Relaxed structures: Mg3Y3AuAgCu

One point defect at a time was put into Mg3Y3AuAgCu: Ag-on-Mg antisite; B interstitial. The perfect cell has 27 atoms. Its lattice was held, and the atoms relaxed.

Mg3Y3AuAgCu (P3), relaxed in r2SCAN+D3(BJ):
{"group": "P3", "cell": {"a": 7.578, "c": 3.988}, "sites": [["Ag", "1b", "1/3", "2/3", 0.4999], ["Au", "1c", "2/3", "1/3", 0.4998], ["Cu", "1a", 0, 0, 0.9998], ["Mg", "3d", 0.2389, 0.2386, 0.5], ["Y", "3d", 0.4128, 0.0068, 0.0002]]}

A neutral Ag-on-Mg antisite in Mg3Y3AuAgCu (P3), 27-atom cell, relaxed in r2SCAN:
27
Lattice="-3.814 6.6061 4.0173 -3.814 -6.6061 4.0173 7.628 0 4.0173" pbc="T T T"
Mg 0.881 -1.57 2.012
Mg -1.8 -0.011 2.003
Ag 0.891 1.587 2.022
Cu -0.015 -0.012 4.033
Y 3.071 0.089 3.976
Y -1.556 2.659 3.992
Y -1.561 -2.792 4.076
Au 0.093 -4.38 6.045
Ag 3.82 -2.197 6.006
Mg 0.914 -1.582 6.038
Mg -1.83 0.001 6.048
Au -3.819 2.204 6.023
Au 3.827 2.193 6.008
Ag -0.006 4.413 6.012
Ag -3.831 -2.139 6.057
Mg 0.91 1.571 6.065
Y -1.555 -2.799 7.996
Cu 0 -0.012 8.032
Y 3.151 0.057 8.025
Y -1.601 2.708 8.016
Y 2.307 3.877 8.015
Y 2.288 -3.954 8.08
Y -4.579 0.102 8.088
Mg 0.904 -1.586 10.027
Mg -1.822 -0.008 10.027
Mg 0.914 1.577 9.99
Cu 0.005 0.005 12.038

A neutral Ag-on-Mg antisite in Mg3Y3AuAgCu (P3), 27-atom cell, relaxed in PBEsol:
27
Lattice="-3.7775 6.5427 3.9767 -3.7775 -6.5427 3.9767 7.5549 0 3.9767" pbc="T T T"
Mg 0.885 -1.562 1.989
Mg -1.795 -0.012 1.981
Ag 0.893 1.586 2.003
Y 3.034 0.087 3.933
Y -1.531 2.626 3.945
Y -1.55 -2.764 4.039
Cu -0.013 -0.011 3.991
Ag 3.785 -2.173 5.945
Au 3.788 2.172 5.948
Au 0.084 -4.342 5.985
Ag -3.795 -2.124 5.998
Mg 0.917 -1.579 5.978
Mg -1.829 -0.002 5.987
Mg 0.905 1.571 6.001
Au -3.781 2.187 5.961
Ag -0.007 4.369 5.951
Y -1.545 -2.772 7.912
Y 3.115 0.055 7.945
Y -1.581 2.678 7.937
Y 2.284 3.844 7.933
Y 2.276 -3.919 8.002
Cu 0 -0.01 7.951
Y -4.54 0.102 8.007
Mg 0.904 -1.582 9.927
Mg -1.819 -0.012 9.927
Mg 0.909 1.578 9.891
Cu 0.007 0.009 11.918

A neutral Ag-on-Mg antisite in Mg3Y3AuAgCu (P3), 27-atom cell, relaxed in r2SCAN+D3(BJ):
27
Lattice="-3.7892 6.5631 3.9881 -3.7892 -6.5631 3.9881 7.5784 0 3.9881" pbc="T T T"
Mg 0.876 -1.561 1.996
Mg -1.79 -0.01 1.987
Ag 0.887 1.578 2.009
Y 3.049 0.083 3.948
Y -1.553 -2.768 4.045
Cu -0.018 -0.017 4.005
Y -1.542 2.642 3.963
Au 0.093 -4.352 6.002
Ag 3.795 -2.182 5.963
Ag -3.807 -2.124 6.015
Mg 0.91 -1.573 5.996
Mg -1.82 0.002 6.005
Mg 0.905 1.562 6.02
Au -3.793 2.19 5.979
Au 3.802 2.179 5.964
Ag -0.006 4.385 5.967
Y -1.547 -2.775 7.94
Y 2.279 -3.927 8.021
Cu -0.001 -0.012 7.974
Y -4.55 0.097 8.028
Y 3.129 0.052 7.966
Y -1.585 2.692 7.958
Y 2.287 3.855 7.956
Mg 0.909 1.568 9.917
Mg 0.898 -1.578 9.954
Mg -1.812 -0.008 9.954
Cu 0.004 0.003 11.949

A neutral B interstitial in Mg3Y3AuAgCu (P3), 27-atom cell, relaxed in r2SCAN:
28
Lattice="-3.814 6.6061 4.0173 -3.814 -6.6061 4.0173 7.628 0 4.0173" pbc="T T T"
Mg 0.862 -1.611 1.989
Mg 0.859 1.561 2.02
Y 3.119 0.033 3.935
B -1.895 -0.126 4.034
Cu 0.074 -0.045 4.006
Y -1.681 2.527 4.05
Y -1.616 -2.694 4.058
Mg 5.772 -0.018 5.804
Au -0.021 -4.377 6.012
Ag 3.808 -2.209 5.955
Mg 0.894 -1.559 6.034
Mg 0.904 1.506 6.022
Au 3.803 2.179 5.951
Ag -0.028 4.338 5.982
Au -3.893 2.245 6.12
Ag -3.894 -2.266 6.153
Mg -1.897 -0.01 6.292
Y 2.204 -3.911 7.974
Y 3.213 0.02 8.05
Y 2.284 3.813 7.959
Y -1.529 -2.807 8.071
Cu 0.049 -0.022 8.076
Y -4.603 0.06 8.105
Y -1.614 2.735 8.067
Mg 0.926 -1.617 10.049
Mg -1.836 -0.02 9.993
Mg 0.923 1.574 10.03
Cu 0.008 -0.011 11.997

A neutral B interstitial in Mg3Y3AuAgCu (P3), 27-atom cell, relaxed in PBEsol:
28
Lattice="-3.7775 6.5427 3.9767 -3.7775 -6.5427 3.9767 7.5549 0 3.9767" pbc="T T T"
Mg 0.861 -1.611 1.966
Mg 0.855 1.564 1.999
Y 3.079 0.025 3.891
Y -1.596 -2.662 4.015
B -1.897 -0.118 3.993
Cu 0.074 -0.045 3.963
Y -1.662 2.501 4.006
Mg 5.703 -0.023 5.729
Ag 3.775 -2.181 5.899
Au 3.767 2.149 5.889
Ag -0.025 4.298 5.917
Au -0.018 -4.34 5.95
Mg 0.895 -1.555 5.972
Mg 0.896 1.506 5.958
Ag -3.848 -2.237 6.092
Au -3.85 2.214 6.061
Mg -1.896 -0.013 6.243
Y 2.193 -3.867 7.896
Y 2.266 3.773 7.88
Y -1.507 -2.777 7.989
Cu 0.051 -0.022 7.999
Y 3.168 0.019 7.97
Y -4.571 0.055 8.027
Y -1.589 2.711 7.986
Mg -1.834 -0.021 9.895
Mg 0.916 1.578 9.931
Mg 0.926 -1.616 9.951
Cu 0.012 -0.01 11.873

A neutral B interstitial in Mg3Y3AuAgCu (P3), 27-atom cell, relaxed in r2SCAN+D3(BJ):
28
Lattice="-3.7892 6.5631 3.9881 -3.7892 -6.5631 3.9881 7.5784 0 3.9881" pbc="T T T"
Mg 0.855 -1.603 1.975
Mg 0.854 1.551 2.004
Y 3.096 0.027 3.906
Y -1.605 -2.681 4.028
B -1.891 -0.126 4.005
Cu 0.074 -0.045 3.976
Y -1.664 2.519 4.019
Mg 5.735 -0.017 5.756
Ag 3.786 -2.189 5.918
Au 3.779 2.162 5.909
Ag -0.027 4.311 5.936
Au -0.019 -4.35 5.967
Mg 0.887 -1.55 5.99
Mg 0.897 1.498 5.977
Ag -3.865 -2.247 6.105
Au -3.864 2.226 6.075
Mg -1.885 -0.008 6.252
Y 2.196 -3.881 7.917
Y 2.267 3.789 7.902
Y -1.52 -2.787 8.011
Cu 0.051 -0.021 8.021
Y 3.178 0.019 7.992
Y -4.576 0.053 8.046
Y -1.595 2.72 8.009
Mg -1.826 -0.019 9.92
Mg 0.919 -1.61 9.976
Mg 0.916 1.567 9.96
Cu 0.008 -0.013 11.907
